Relaxed structures: TiSi3C4

Hydrostatic pressure was applied to TiSi3C4. The atoms and the lattice relaxed at each pressure.

TiSi3C4 (P-4m2), relaxed in r2SCAN (VASP):
{"group": "P-4m2", "cell": {"a": 3.131, "c": 8.993}, "sites": [["C", "2g", 0, 0.5, 0.1418], ["C", "2g", 0, 0.5, 0.6194], ["Si", "1d", 0, 0, 0.5], ["Si", "2f", 0.5, 0.5, 0.259], ["Ti", "1a", 0, 0, 0]]}

TiSi3C4 (P-4m2), relaxed in WC (SIESTA):
{"group": "P-4m2", "cell": {"a": 3.144, "c": 9.032}, "sites": [["C", "2g", 0, 0.5, 0.1398], ["C", "2g", 0, 0.5, 0.6198], ["Si", "1d", 0, 0, 0.5], ["Si", "2f", 0.5, 0.5, 0.2584], ["Ti", "1a", 0, 0, 0]]}

TiSi3C4 (P-4m2), at 4 GPa, relaxed in r2SCAN (VASP):
{"group": "P-4m2", "cell": {"a": 3.112, "c": 8.939}, "sites": [["C", "2g", 0, 0.5, 0.1419], ["C", "2g", 0, 0.5, 0.6194], ["Si", "1d", 0, 0, 0.5], ["Si", "2f", 0.5, 0.5, 0.2591], ["Ti", "1a", 0, 0, 0]]}

TiSi3C4 (P-4m2), at 4 GPa, relaxed in PBEsol (VASP):
{"group": "P-4m2", "cell": {"a": 3.108, "c": 8.927}, "sites": [["C", "2g", 0, 0.5, 0.1407], ["C", "2g", 0, 0.5, 0.6198], ["Si", "1d", 0, 0, 0.5], ["Si", "2f", 0.5, 0.5, 0.2584], ["Ti", "1a", 0, 0, 0]]}

TiSi3C4 (P-4m2), at 4 GPa, relaxed in WC (SIESTA):
{"group": "P-4m2", "cell": {"a": 3.123, "c": 8.975}, "sites": [["C", "2g", 0, 0.5, 0.1399], ["C", "2g", 0, 0.5, 0.6198], ["Si", "1d", 0, 0, 0.5], ["Si", "2f", 0.5, 0.5, 0.2584], ["Ti", "1a", 0, 0, 0]]}

TiSi3C4 (P-4m2), at 8 GPa, relaxed in r2SCAN (VASP):
{"group": "P-4m2", "cell": {"a": 3.094, "c": 8.89}, "sites": [["C", "2g", 0, 0.5, 0.142], ["C", "2g", 0, 0.5, 0.6194], ["Si", "1d", 0, 0, 0.5], ["Si", "2f", 0.5, 0.5, 0.2591], ["Ti", "1a", 0, 0, 0]]}

TiSi3C4 (P-4m2), at 8 GPa, relaxed in PBEsol (VASP):
{"group": "P-4m2", "cell": {"a": 3.089, "c": 8.876}, "sites": [["C", "2g", 0, 0.5, 0.1408], ["C", "2g", 0, 0.5, 0.6198], ["Si", "1d", 0, 0, 0.5], ["Si", "2f", 0.5, 0.5, 0.2584], ["Ti", "1a", 0, 0, 0]]}

TiSi3C4 (P-4m2), at 8 GPa, relaxed in WC (SIESTA):
{"group": "P-4m2", "cell": {"a": 3.104, "c": 8.922}, "sites": [["C", "2g", 0, 0.5, 0.14], ["C", "2g", 0, 0.5, 0.6198], ["Si", "1d", 0, 0, 0.5], ["Si", "2f", 0.5, 0.5, 0.2584], ["Ti", "1a", 0, 0, 0]]}

TiSi3C4 (P-4m2), at 16 GPa, relaxed in r2SCAN (VASP):
{"group": "P-4m2", "cell": {"a": 3.061, "c": 8.8}, "sites": [["C", "2g", 0, 0.5, 0.1421], ["C", "2g", 0, 0.5, 0.6194], ["Si", "1d", 0, 0, 0.5], ["Si", "2f", 0.5, 0.5, 0.2592], ["Ti", "1a", 0, 0, 0]]}

TiSi3C4 (P-4m2), at 16 GPa, relaxed in PBEsol (VASP):
{"group": "P-4m2", "cell": {"a": 3.056, "c": 8.785}, "sites": [["C", "2g", 0, 0.5, 0.1409], ["C", "2g", 0, 0.5, 0.6198], ["Si", "1d", 0, 0, 0.5], ["Si", "2f", 0.5, 0.5, 0.2585], ["Ti", "1a", 0, 0, 0]]}

TiSi3C4 (P-4m2), at 16 GPa, relaxed in WC (SIESTA):
{"group": "P-4m2", "cell": {"a": 3.07, "c": 8.825}, "sites": [["C", "2g", 0, 0.5, 0.1401], ["C", "2g", 0, 0.5, 0.6198], ["Si", "1d", 0, 0, 0.5], ["Si", "2f", 0.5, 0.5, 0.2584], ["Ti", "1a", 0, 0, 0]]}
